Relaxed structures: Ru2CoNi

One point defect at a time was put into Ru2CoNi: Co vacancy; Ni-on-Ru antisite. The perfect cell has 36 atoms. Its lattice was held, and the atoms relaxed.

Ru2CoNi (P-6m2), spin-polarized, relaxed in r2SCAN:
{"group": "P-6m2", "cell": {"a": 2.627, "c": 8.182}, "sites": [["Co", "1b", 0, 0, 0.5], ["Ni", "1a", 0, 0, 0], ["Ru", "2h", "1/3", "2/3", 0.2519]]}

A neutral Co vacancy in Ru2CoNi (P-6m2), 36-atom cell, spin-polarized, relaxed in r2SCAN (doubtful):
{"group": "P-6m2", "cell": {"a": 7.881, "c": 8.182}, "sites": [["Co", "1b", 0, 0, 0.5], ["Co", "1d", "1/3", "2/3", 0.5], ["Co", "6m", 0.0033, 0.3312, 0.5], ["Ni", "1a", 0, 0, 0], ["Ni", "1c", "1/3", "2/3", 0], ["Ni", "1e", "2/3", "1/3", 0], ["Ni", "6l", 0.3363, 0.0043, 0], ["Ru", "6n", 0.1101, 0.5551, 0.253], ["Ru", "6n", 0.1109, 0.2218, 0.2499], ["Ru", "6n", 0.4489, 0.2244, 0.2548]]}

A neutral Co vacancy in Ru2CoNi (P-6m2), 36-atom cell, spin-polarized, relaxed in PBEsol:
{"group": "P-6m2", "cell": {"a": 7.835, "c": 8.098}, "sites": [["Co", "1d", "1/3", "2/3", 0.5], ["Co", "1f", "2/3", "1/3", 0.5], ["Co", "6m", 0.3354, 0.0008, 0.5], ["Ni", "1a", 0, 0, 0], ["Ni", "1c", "1/3", "2/3", 0], ["Ni", "1e", "2/3", "1/3", 0], ["Ni", "6l", 0.0017, 0.3312, 0], ["Ru", "6n", 0.1088, 0.2175, 0.2569], ["Ru", "6n", 0.1114, 0.5557, 0.2537], ["Ru", "6n", 0.4437, 0.2219, 0.2538]]}

A neutral Ni-on-Ru antisite in Ru2CoNi (P-6m2), 36-atom cell, spin-polarized, relaxed in r2SCAN:
{"group": "P3m1", "cell": {"a": 7.881, "c": 8.182}, "sites": [["Co", "3d", 0.219, 0.1095, 0.499], ["Co", "3d", 0.222, 0.444, 0.5001], ["Co", "3d", 0.5555, 0.1109, 0.4995], ["Ni", "1a", 0, 0, 0.2544], ["Ni", "3d", 0.2194, 0.1097, 0.0011], ["Ni", "3d", 0.2219, 0.4439, 0.9997], ["Ni", "3d", 0.556, 0.1119, 0.9997], ["Ru", "1a", 0, 0, 0.7506], ["Ru", "1b", "1/3", "2/3", 0.2519], ["Ru", "1b", "1/3", "2/3", 0.7475], ["Ru", "1c", "2/3", "1/3", 0.2515], ["Ru", "1c", "2/3", "1/3", 0.7481], ["Ru", "6e", 0.0001, 0.3328, 0.2516], ["Ru", "6e", 0.3331, 0.0001, 0.7482]]}

A neutral Ni-on-Ru antisite in Ru2CoNi (P-6m2), 36-atom cell, spin-polarized, relaxed in PBEsol:
{"group": "P3m1", "cell": {"a": 7.835, "c": 8.098}, "sites": [["Co", "3d", 0.2189, 0.1095, 0.4993], ["Co", "3d", 0.2213, 0.4427, 0.5004], ["Co", "3d", 0.5558, 0.1115, 0.4998], ["Ni", "1a", 0, 0, 0.2536], ["Ni", "3d", 0.2194, 0.1097, 0.0015], ["Ni", "3d", 0.2218, 0.4437, 0.9996], ["Ni", "3d", 0.5559, 0.1117, 0.9996], ["Ru", "1a", 0, 0, 0.7476], ["Ru", "1b", "1/3", "2/3", 0.2542], ["Ru", "1b", "1/3", "2/3", 0.7455], ["Ru", "1c", "2/3", "1/3", 0.2534], ["Ru", "1c", "2/3", "1/3", 0.7459], ["Ru", "6e", 0.0001, 0.3335, 0.2534], ["Ru", "6e", 0.3332, 0.0002, 0.7464]]}
